Orthorhombic Nb4TaC5 from first principles

Nb4TaC5 was derived from Nb4VN5 (Amm2; itself made from NbN by substitution) by replacing V by Ta, then replacing N by C.

We optimised the atoms and lattice with plane-wave PBE in GPAW, keeping the symmetry. For comparison we relaxed it with the machine-learned potential PET-MAD-S 1.6.

Computing times, on virtual CPUs of a shared server
Method | k-points | One run
PBE (GPAW) | 10×6×6 | 2.8 min on 8 CPUs
r2SCAN (VASP) | 10×6×6 | not given
PET-MAD-S 1.6 | n/a | under 1 s on 1 CPU
One run is the wall time to compute the 10-atom cell from scratch, at fixed geometry with those k-points, plus any analysis of its bands, orbitals and charges, which differs between methods.

The density of states is a broadened average over interpolated bands, and can be 20% or more from the value at the Fermi level itself. The formation energy's elemental references include diamond-cubic C.

The crystal is orthorhombic (Amm2). Its primitive cell in POSCAR format:
Nb4TaC5
1.0
2.8767 0 0
0 7.6216 2.6429
0 -7.6216 2.6429
C Ta Nb
5 1 4
Direct
0 0.9331 0.132
0 0.5346 0.5346
0 0.132 0.9331
0 0.7337 0.334
0 0.334 0.7337
0.5 0.866 0.866
0.5 0.2662 0.4664
0.5 0.4664 0.2662
0.5 0.0672 0.6669
0.5 0.6669 0.0672

Property | Method and value
Formation energy (eV/atom) | PBE gives −0.220, PET-MAD-S 1.6 gives −0.340
Volume per atom (Å³) | PBE gives 11.59, PET-MAD-S 1.6 gives 11.65
Bulk modulus (GPa) | PET-MAD-S 1.6 gives 231
Density of states within 0.4 eV of E_F (states/eV per atom) | PBE gives 0.77

It has no band gap in PBE, and the states at the Fermi level are mainly Nb d.

At 0 K, PET-MAD-S 1.6 finds no imaginary vibration in a supercell of 40 atoms.